Relaxed structures: WTi2VO8

Films of WTi2VO8 were cut with (010) or (100) faces. Each has the bulk's composition, and bare surfaces. Indices refer to the conventional cell of the ordered crystal (Cmmm). The in-plane lattice was held at the bulk's, and all atoms relaxed.

WTi2VO8 (Cmmm), spin-polarized, not the ground state, relaxed in PBEsol:
{"group": "Cmmm", "cell": {"a": 6.508, "b": 6.622, "c": 5.844}, "sites": [["O", "4g", 0.1978, 0.5, 0], ["O", "4h", 0.2009, 0.5, 0.5], ["O", "8n", 0, 0.1994, 0.2577], ["Ti", "4l", 0, 0.5, 0.242], ["V", "2a", 0, 0, 0], ["W", "2d", 0, 0, 0.5]]}

WTi2VO8 (Cmmm), spin-polarized, not the ground state, relaxed in r2SCAN+D3(BJ):
{"group": "Cmmm", "cell": {"a": 6.505, "b": 6.585, "c": 5.927}, "sites": [["O", "4g", 0.1936, 0.5, 0], ["O", "4h", 0.2, 0.5, 0.5], ["O", "8n", 0, 0.1991, 0.2637], ["Ti", "4l", 0, 0.5, 0.2419], ["V", "2a", 0, 0, 0], ["W", "2d", 0, 0, 0.5]]}

The (100) surface of WTi2VO8 (Cmmm), 9.8 Å film, spin-polarized, not the ground state, relaxed in r2SCAN:
36
Lattice="6.6034 0 0 0 5.9401 0 0 0 22.1228" pbc="T T F"
O 0 0 6.537
O 0 2.97 6.598
Ti 0 1.46 7.626
O 2.048 1.611 7.568
O 4.555 1.611 7.568
O 2.048 4.329 7.568
O 4.555 4.329 7.568
Ti 0 4.48 7.626
V 3.302 0 7.78
W 3.302 2.97 7.984
O 0 0 9.069
O 0 2.97 9.15
O 3.302 0 9.689
O 3.302 2.97 9.766
V 0 0 11.061
Ti 3.302 1.316 11.061
O 1.326 1.56 11.061
O 5.277 1.56 11.061
W 0 2.97 11.061
O 1.326 4.38 11.061
O 5.277 4.38 11.061
Ti 3.302 4.624 11.061
O 3.302 0 12.434
O 3.302 2.97 12.356
O 0 2.97 12.973
O 0 0 13.054
W 3.302 2.97 14.139
V 3.302 0 14.343
Ti 0 1.46 14.497
Ti 0 4.48 14.497
O 2.048 1.611 14.555
O 4.555 1.611 14.555
O 2.048 4.329 14.555
O 4.555 4.329 14.555
O 0 2.97 15.525
O 0 0 15.586

The (100) surface of WTi2VO8 (Cmmm), 9.8 Å film, spin-polarized, not the ground state, relaxed in PBEsol:
36
Lattice="6.622 0 0 0 5.8437 0 0 0 22.1228" pbc="T T F"
O 0 0 6.547
O 0 2.922 6.589
Ti 0 1.441 7.642
O 2.06 1.538 7.554
O 4.562 1.538 7.554
O 2.06 4.305 7.554
O 4.562 4.305 7.554
Ti 0 4.403 7.642
V 3.311 0 7.827
W 3.311 2.922 7.975
O 0 0 9.107
O 0 2.922 9.14
O 3.311 0 9.666
O 3.311 2.922 9.76
V 0 0 11.061
Ti 3.311 1.31 11.061
O 1.346 1.502 11.061
O 5.276 1.502 11.061
W 0 2.922 11.061
O 1.346 4.342 11.061
O 5.276 4.342 11.061
Ti 3.311 4.534 11.061
O 3.311 2.922 12.363
O 3.311 0 12.456
O 0 0 13.016
O 0 2.922 12.983
W 3.311 2.922 14.148
V 3.311 0 14.296
Ti 0 1.441 14.48
Ti 0 4.403 14.48
O 2.06 1.538 14.569
O 4.562 1.538 14.569
O 2.06 4.305 14.569
O 4.562 4.305 14.569
O 0 2.922 15.534
O 0 0 15.575

The (100) surface of WTi2VO8 (Cmmm), 9.8 Å film, spin-polarized, not the ground state, relaxed in r2SCAN+D3(BJ):
36
Lattice="6.5847 0 0 0 5.9275 0 0 0 22.1228" pbc="T T F"
O 0 0 6.541
O 0 2.964 6.6
Ti 0 1.457 7.631
O 2.041 1.606 7.572
O 4.544 1.606 7.572
O 2.041 4.322 7.572
O 4.544 4.322 7.572
Ti 0 4.471 7.631
V 3.292 0 7.785
W 3.292 2.964 7.99
O 0 0 9.073
O 0 2.964 9.152
O 3.292 0 9.688
O 3.292 2.964 9.771
V 0 0 11.061
Ti 3.292 1.313 11.061
O 1.324 1.554 11.061
O 5.261 1.554 11.061
W 0 2.964 11.061
O 1.324 4.373 11.061
O 5.261 4.373 11.061
Ti 3.292 4.615 11.061
O 3.292 0 12.435
O 3.292 2.964 12.352
O 0 0 13.049
O 0 2.964 12.971
W 3.292 2.964 14.132
V 3.292 0 14.338
Ti 0 1.457 14.492
Ti 0 4.471 14.492
O 2.041 1.606 14.55
O 4.544 1.606 14.55
O 2.041 4.322 14.55
O 4.544 4.322 14.55
O 0 2.964 15.523
O 0 0 15.582
